Relaxed structures: NaInH4

In NaInH4, a fraction x of the In atoms was replaced by Al. Every composition used one cell of 12 atoms with 2 of these sites, and the atoms and the lattice relaxed.

NaInH4 (Cmcm), relaxed in r2SCAN+D3(BJ)-ATM (our DFT code):
{"group": "Cmcm", "cell": {"a": 7.247, "b": 6.679, "c": 7.186}, "sites": [["H", "8f", 0, 0.1914, 0.5567], ["H", "8g", 0.1965, 0.4893, 0.25], ["In", "4c", 0, 0.3548, 0.75], ["Na", "4c", 0, 0.1331, 0.25]]}

Na2AlInH8 (Amm2), relaxed in PBEsol (our DFT code):
{"group": "Amm2", "cell": {"a": 7.126, "b": 7.108, "c": 6.489}, "sites": [["Al", "2b", 0.5, 0, 0.353], ["H", "4c", 0.194, 0, 0.8132], ["H", "4c", 0.3175, 0, 0.1993], ["H", "4d", 0, 0.1992, 0.4813], ["H", "4e", 0.5, 0.186, 0.5032], ["In", "2a", 0, 0, 0.6445], ["Na", "2a", 0, 0, 0.1425], ["Na", "2b", 0.5, 0, 0.8659]]}

Na2AlInH8 (Amm2), relaxed in r2SCAN+D3(BJ)-ATM (our DFT code):
{"group": "Amm2", "cell": {"a": 7.066, "b": 7.113, "c": 6.522}, "sites": [["Al", "2b", 0.5, 0, 0.3541], ["H", "4c", 0.1956, 0, 0.8101], ["H", "4c", 0.3175, 0, 0.2029], ["H", "4d", 0, 0.1987, 0.482], ["H", "4e", 0.5, 0.1846, 0.5009], ["In", "2a", 0, 0, 0.6434], ["Na", "2a", 0, 0, 0.1392], ["Na", "2b", 0.5, 0, 0.8714]]}

NaAlH4 (Cmcm), relaxed in r2SCAN+D3(BJ)-ATM (our DFT code):
{"group": "Cmcm", "cell": {"a": 6.951, "b": 6.333, "c": 6.937}, "sites": [["Al", "4c", 0, 0.3563, 0.75], ["H", "8f", 0, 0.2019, 0.5648], ["H", "8g", 0.1873, 0.4908, 0.25], ["Na", "4c", 0, 0.1361, 0.25]]}

NaAlH4 (Cmcm), relaxed in MS1 (VASP):
{"group": "Cmcm", "cell": {"a": 7.016, "b": 6.385, "c": 7.012}, "sites": [["Al", "4c", 0, 0.3537, 0.75], ["H", "8f", 0, 0.2004, 0.5661], ["H", "8g", 0.1861, 0.4952, 0.25], ["Na", "4c", 0, 0.1349, 0.25]]}
